Relaxed structures: ZnV2O6

One point defect at a time was put into ZnV2O6: O vacancy (site 3 of 3); Zn-on-V antisite; Zn vacancy. The perfect cell has 36 atoms. Its lattice was held, and the atoms relaxed.

A neutral O vacancy (site 3 of 3) in ZnV2O6 (C2), 36-atom cell, spin-polarized, relaxed in PBE:
35
Lattice="7.3122 0 0 3.6561 -0.2796 -6.8802 0 10.2342 -0.0021" pbc="T T T"
Zn 8.366 4.812 -6.853
Zn 4.735 4.959 -6.842
O 7.459 3.403 -5.796
O 5.375 8.586 -5.714
O 7.175 0.697 -5.6
O 3.587 3.834 -5.648
O 9.061 6.155 -5.636
O 9.415 8.867 -5.608
O 5.694 5.876 -5.428
V 7.278 2.121 -4.757
V 9.244 7.505 -4.672
V 3.566 2.602 -4.554
V 5.57 7.336 -4.628
O 9.216 1.938 -4.237
O 5.434 2.22 -4.193
O 7.392 7.594 -4.15
O 3.715 7.204 -4.077
O 7.357 2.509 -2.827
O 3.645 2.958 -2.724
O 5.572 7.525 -2.672
O 1.906 7.842 -2.701
V 1.844 2.545 -2.181
V 5.567 2.679 -2.223
V 7.409 7.781 -2.171
V 3.717 7.525 -2.141
O 5.667 4.121 -1.39
O 7.242 9.277 -1.436
O 1.939 1.2 -1.234
O 1.639 3.863 -1.199
O 3.577 6.186 -1.168
O 3.896 9.045 -1.161
O 5.435 1.444 -1.126
O 7.509 6.58 -1.019
Zn 5.6 9.805 -0.559
Zn 2.602 10.029 -0.08

A neutral Zn-on-V antisite in ZnV2O6 (C2), 36-atom cell, spin-polarized, relaxed in PBE:
36
Lattice="7.3122 0 0 3.6561 -0.2796 -6.8802 0 10.2342 -0.0021" pbc="T T T"
Zn 6.377 9.917 -6.876
O 7.397 3.421 -5.934
O 3.75 3.61 -5.893
O 9.179 8.631 -5.871
O 5.417 8.57 -5.832
O 3.678 0.897 -5.643
O 7.294 0.74 -5.5
O 9.031 5.957 -5.418
O 5.489 5.9 -5.259
V 7.357 2.234 -4.775
V 3.716 2.349 -4.819
V 9.111 7.442 -4.688
V 5.417 7.413 -4.604
O 7.278 7.822 -4.276
O 9.19 2.348 -4.247
O 5.528 2.385 -4.245
O 3.599 7.596 -4.084
O 7.354 2.451 -2.799
O 3.702 2.592 -2.825
O 1.592 7.348 -2.733
O 5.611 7.285 -2.662
V 1.88 2.55 -2.273
V 5.526 2.639 -2.265
Zn 3.579 7.488 -2.059
V 7.261 7.639 -1.987
O 1.797 4.005 -1.474
O 5.562 4.128 -1.511
O 7.265 9.199 -1.384
O 1.946 1.293 -1.187
O 3.878 9.156 -1.153
O 5.48 1.446 -1.116
O 3.297 6.074 -0.805
O 7.338 6.562 -0.714
Zn 6.373 0.069 -0.063
Zn 4.808 5.081 -0.002
Zn 1.327 5.227 -0.029

A neutral Zn vacancy in ZnV2O6 (C2), 36-atom cell, spin-polarized, relaxed in PBE:
{"group": "C2", "cell": {"a": 13.772, "b": 7.312, "c": 10.234, "beta": 92.32}, "sites": [["O", "4c", 0.064, 0.5044, 0.8679], ["O", "4c", 0.0651, 0.9983, 0.87], ["O", "4c", 0.0726, 0.4591, 0.6052], ["O", "4c", 0.0729, 0.0423, 0.6066], ["O", "4c", 0.1051, 0.7532, 0.1007], ["O", "4c", 0.1088, 0.252, 0.369], ["O", "4c", 0.1089, 0.246, 0.1043], ["O", "4c", 0.1102, 0.7462, 0.3645], ["O", "4c", 0.1736, 0.75, 0.7302], ["O", "4c", 0.1783, 0.2506, 0.7606], ["O", "4c", 0.2186, 0.002, 0.2438], ["O", "4c", 0.2188, 0.4989, 0.2385], ["V", "4c", 0.1371, 0.4988, 0.741], ["V", "4c", 0.1372, 0.9985, 0.7422], ["V", "4c", 0.1763, 0.752, 0.239], ["V", "4c", 0.1781, 0.2516, 0.2429], ["Zn", "2a", 0, 0.1478, 0], ["Zn", "2a", 0, 0.6485, 0], ["Zn", "2b", 0, 0.2494, 0.5]]}
